Relaxed structures: ZnSn2O5

In ZnSn2O5, every Zn atom was replaced by Ca or Cd. Each began in the structure of ZnSn2O5, and the atoms and the lattice relaxed within its symmetry.

ZnSn2O5 (Cmcm), relaxed in HSE06:
{"group": "Cmcm", "cell": {"a": 3.926, "b": 10.316, "c": 10.296}, "sites": [["O", "4c", 0, 0.2231, 0.25], ["O", "8f", 0, 0.0509, 0.6125], ["O", "8f", 0, 0.3076, 0.5595], ["Sn", "8f", 0, 0.1368, 0.0668], ["Zn", "4c", 0, 0.1811, 0.75]]}

ZnSn2O5 (Cmcm), relaxed in r2SCAN:
{"group": "Cmcm", "cell": {"a": 3.937, "b": 10.326, "c": 10.28}, "sites": [["O", "4c", 0, 0.2248, 0.25], ["O", "8f", 0, 0.0513, 0.6135], ["O", "8f", 0, 0.3076, 0.5601], ["Sn", "8f", 0, 0.1368, 0.067], ["Zn", "4c", 0, 0.1823, 0.75]]}

CaSn2O5 (Cmcm), relaxed in HSE06:
{"group": "Cmcm", "cell": {"a": 3.932, "b": 10.759, "c": 10.724}, "sites": [["Ca", "4c", 0, 0.1923, 0.75], ["O", "4c", 0, 0.1963, 0.25], ["O", "8f", 0, 0.0474, 0.608], ["O", "8f", 0, 0.3068, 0.5525], ["Sn", "8f", 0, 0.1319, 0.0631]]}

CaSn2O5 (Cmcm), relaxed in PBEsol:
{"group": "Cmcm", "cell": {"a": 3.96, "b": 10.781, "c": 10.715}, "sites": [["Ca", "4c", 0, 0.1936, 0.75], ["O", "4c", 0, 0.1984, 0.25], ["O", "8f", 0, 0.0476, 0.6097], ["O", "8f", 0, 0.3057, 0.553], ["Sn", "8f", 0, 0.1321, 0.0627]]}

CaSn2O5 (Cmcm), relaxed in r2SCAN:
{"group": "Cmcm", "cell": {"a": 3.947, "b": 10.769, "c": 10.731}, "sites": [["Ca", "4c", 0, 0.1931, 0.75], ["O", "4c", 0, 0.1966, 0.25], ["O", "8f", 0, 0.0475, 0.6088], ["O", "8f", 0, 0.3068, 0.5524], ["Sn", "8f", 0, 0.1321, 0.0629]]}

CdSn2O5 (Cmcm), relaxed in HSE06:
{"group": "Cmcm", "cell": {"a": 3.917, "b": 10.68, "c": 10.703}, "sites": [["Cd", "4c", 0, 0.1879, 0.75], ["O", "4c", 0, 0.2001, 0.25], ["O", "8f", 0, 0.0481, 0.607], ["O", "8f", 0, 0.3073, 0.5526], ["Sn", "8f", 0, 0.1334, 0.064]]}

CdSn2O5 (Cmcm), relaxed in PBEsol:
{"group": "Cmcm", "cell": {"a": 3.947, "b": 10.718, "c": 10.687}, "sites": [["Cd", "4c", 0, 0.1896, 0.75], ["O", "4c", 0, 0.2023, 0.25], ["O", "8f", 0, 0.0484, 0.6084], ["O", "8f", 0, 0.3063, 0.5532], ["Sn", "8f", 0, 0.1335, 0.0638]]}

CdSn2O5 (Cmcm), relaxed in r2SCAN:
{"group": "Cmcm", "cell": {"a": 3.931, "b": 10.704, "c": 10.698}, "sites": [["Cd", "4c", 0, 0.1892, 0.75], ["O", "4c", 0, 0.2003, 0.25], ["O", "8f", 0, 0.0482, 0.6078], ["O", "8f", 0, 0.3073, 0.5525], ["Sn", "8f", 0, 0.1334, 0.0639]]}

CdSn2O5 (Cmcm), held on the lattice of ZnSn2O5, relaxed in HSE06:
{"group": "Cmcm", "cell": {"a": 3.924, "b": 10.319, "c": 10.297}, "sites": [["Cd", "4c", 0, 0.1946, 0.75], ["O", "4c", 0, 0.2039, 0.25], ["O", "8f", 0, 0.0479, 0.6112], ["O", "8f", 0, 0.3117, 0.5495], ["Sn", "8f", 0, 0.135, 0.0631]]}

CdSn2O5 (Cmcm), held on the lattice of ZnSn2O5, relaxed in PBEsol:
{"group": "Cmcm", "cell": {"a": 3.951, "b": 10.362, "c": 10.265}, "sites": [["Cd", "4c", 0, 0.1966, 0.75], ["O", "4c", 0, 0.2062, 0.25], ["O", "8f", 0, 0.0481, 0.613], ["O", "8f", 0, 0.3116, 0.5495], ["Sn", "8f", 0, 0.1348, 0.0629]]}

CdSn2O5 (Cmcm), held on the lattice of ZnSn2O5, relaxed in r2SCAN:
{"group": "Cmcm", "cell": {"a": 3.936, "b": 10.327, "c": 10.28}, "sites": [["Cd", "4c", 0, 0.1962, 0.75], ["O", "4c", 0, 0.2042, 0.25], ["O", "8f", 0, 0.048, 0.6123], ["O", "8f", 0, 0.3123, 0.549], ["Sn", "8f", 0, 0.135, 0.0629]]}
